Trigonal HfZrCTe from first principles

The starting structure is a calculated one from the Open Quantum Materials Database.

We optimised the atoms and lattice with plane-wave r2SCAN in our DFT code, keeping the symmetry. For comparison we relaxed it with PBEsol (our DFT code) and the machine-learned potential MACE-MPA-0.

Computing times, on virtual CPUs of a shared AMD EPYC server
Method | k-points | One run
r2SCAN (our DFT code) | 12×12×3 | 61 s on 1 CPU
r2SCAN (VASP) | 12×12×3 | not given
PBEsol (our DFT code) | 12×12×3 | 40 s on 1 CPU
MS1 (VASP) | 12×12×3 | not given
r2SCAN+SOC (our DFT code) | 12×12×3 | 62 s on 2 CPUs
HSE06 (our DFT code) | 11×11×3 | 37 s on 8 CPUs
MACE-MPA-0 | n/a | under 1 s on 1 CPU
One run is the wall time to compute the 8-atom cell from scratch, at fixed geometry with those k-points, plus any analysis of its bands, orbitals and charges, which differs between methods.

The formation energy's elemental references include diamond-cubic C. The density of states is a broadened average over interpolated bands, and can be 20% or more from the value at the Fermi level itself.

data_HfZrCTe
_symmetry_space_group_name_H-M 'P-3m1'
_symmetry_Int_Tables_number 164
_cell_length_a 3.541
_cell_length_b 3.541
_cell_length_c 13.184
_cell_angle_alpha 90
_cell_angle_beta 90
_cell_angle_gamma 120
loop_
_atom_site_label
_atom_site_fract_x
_atom_site_fract_y
_atom_site_fract_z
C1 0 0 0
C2 0 0 0.5
Zr1 0.3333 0.6667 0.4109
Te1 0.6667 0.3333 0.2468
Hf1 0.3333 0.6667 0.087

Property | r2SCAN | PBEsol | MACE-MPA-0
Formation energy (eV/atom) | −1.029 | −0.974 | −0.926
Volume per atom (Å³) | 17.90 | 17.34 | 17.73
Bulk modulus (GPa) | n/a | 152 | 157
Density of states at E_F (states/eV per atom) | 0.21 | 0.22 | n/a
Shear modulus (GPa) | n/a | 104 | 87
Debye temperature from elasticity (K) | n/a | 415 | 383
Highest phonon at Γ (cm⁻¹) | n/a | 543 | 430

It has no band gap in r2SCAN, and the states at the Fermi level are mainly Zr d and Hf d. It has none in HSE06 either.

At 0 K, PBEsol finds no imaginary vibration at the zone centre.